Crystal record: Cd2Mg4SOTe4 (C2)

This crystal was built from CdZn2STe2 (Imm2; itself made from ZnTe by substitution) by replacing 50% of the S by O in an ordered pattern, then replacing Zn by Mg.

We optimised the atoms and lattice with plane-wave r2SCAN in our DFT code, keeping the symmetry. We then ran the hybrid HSE06 (VASP) on the result. For comparison we relaxed it with PBEsol (our DFT code).

Computing times, on virtual CPUs of a shared AMD EPYC server
Method | k-points | One run
r2SCAN (our DFT code) | 4×4×4 | 1.9 min on 1 CPU
PBEsol (our DFT code) | 4×4×4 | 75 s on 1 CPU
mBJ (VASP) | 4×4×4 | not given
M05-2X (VASP) | 2×2×2 | not given
HSE06 (VASP) | 2×2×2 | not given
One run is the wall time to compute the 12-atom cell from scratch, at fixed geometry with those k-points, plus any analysis of its bands, orbitals and charges, which differs between methods.

Spin-orbit coupling is left out of the properties listed below, though the crystal holds Te. The formation energy's elemental references include the S8 molecule.

{"space_group": "C2 (No. 5)", "abc_angstrom": [6.161, 17.561, 6.164], "angles": [90, 90.92, 90], "sites": [["O", "2a", 0, 0.1589, 0], ["S", "2b", 0, 0.656, 0.5], ["Mg", "4c", 0.2117, 0.1116, 0.2111], ["Mg", "4c", 0.2462, 0.4197, 0.2609], ["Cd", "4c", 0.2601, 0.7221, 0.2324], ["Te", "2a", 0, 0.515, 0], ["Te", "2b", 0, 0.0174, 0.5], ["Te", "2a", 0, 0.8258, 0], ["Te", "2b", 0, 0.3201, 0.5]]}

At 0 K, r2SCAN finds no imaginary vibration at the zone centre.

Property | Method and value
Band gap (eV) | r2SCAN gives 1.47, HSE06 gives 1.80, PBEsol gives 1.04
Formation energy (eV/atom) | r2SCAN gives −1.061, PBEsol gives −0.864
Volume per atom (Å³) | r2SCAN gives 27.78, PBEsol gives 27.24
Bulk modulus (GPa) | PBEsol gives 44

In r2SCAN the gap is direct; the valence edge is mainly Te p. M05-2X typically makes a semiconductor's gap 2.1 eV too wide. The hybrid M05-2X in the program VASP disagrees on the band gap, giving 4.04 eV. AK13 in the program VASP disagrees on the band gap, giving 2.33 eV.